Computed properties of ZnCd5Se3Te3 (Pm)

ZnCd5Se3Te3 was built from MgCd5Se3Te3 (Pm; itself made from CdTe by substitution) by replacing Mg by Zn.

We optimised the atoms and lattice with plane-wave HSE06 in VASP, keeping the symmetry. For comparison we relaxed it with r2SCAN (VASP) and the machine-learned potential SevenNet-0.

Computing times, on virtual CPUs of a shared Intel Xeon server
Method | k-points | One run
HSE06 (VASP) | 2×5×2 | 12 min on 16 CPUs
r2SCAN (VASP) | 3×6×2 | 4 min on 4 CPUs
r2SCAN-L (VASP) | 3×6×2 | 4.2 min on 4 CPUs
HSE12s (VASP) | 2×3×1 | 5.8 min on 2 CPUs
SevenNet-0 | n/a | under 1 s on 1 CPU
One run is the wall time to compute the 12-atom cell from scratch, at fixed geometry with those k-points, plus any analysis of its bands, orbitals and charges, which differs between methods. Semilocal runs correct the energies, forces and stresses of HSE06 (VASP) for a coarse k-mesh, and a single run's time leaves them out.

Spin-orbit coupling is left out of the properties listed below, though the crystal holds Te. The HSE06 k-mesh is coarse, which can put its gap about 0.05 eV off.

data_ZnCd5Se3Te3
_symmetry_space_group_name_H-M 'Pm'
_symmetry_Int_Tables_number 6
_cell_length_a 7.693
_cell_length_b 4.434
_cell_length_c 10.91
_cell_angle_alpha 90
_cell_angle_beta 90.14
_cell_angle_gamma 90
loop_
_atom_site_label
_atom_site_fract_x
_atom_site_fract_y
_atom_site_fract_z
Zn1 0.6702 0 0.6773
Se1 0.5165 0.5 0.7392
Se2 0.9824 0 0.7523
Se3 0.8321 0.5 0.0806
Cd1 0.9851 0 0.9966
Cd2 0.5153 0.5 0.9828
Cd3 0.8287 0.5 0.3244
Cd4 0.1646 0.5 0.683
Cd5 0.3376 0 0.3322
Te1 0.1634 0.5 0.4244
Te2 0.3343 0 0.0746
Te3 0.6699 0 0.4327

Property | HSE06 | r2SCAN | SevenNet-0
Band gap (eV) | 1.00 | 0.59 | n/a
Formation energy (eV/atom) | −0.646 | −0.628 | −0.541
Volume per atom (Å³) | 31.01 | 30.86 | 31.89
Bulk modulus (GPa) | n/a | n/a | 39
Harmonic-mean electron mass (m_e) | n/a | 0.090 | n/a

In HSE06 the gap is direct; the valence edge is mainly Te p. LDA in the program Quantum ESPRESSO disagrees on the band gap, giving 0.00 eV. PBEsol in the program GPAW disagrees on the band gap, giving 0.14 eV.

At 0 K, SevenNet-0 finds no imaginary vibration in a supercell of 24 atoms.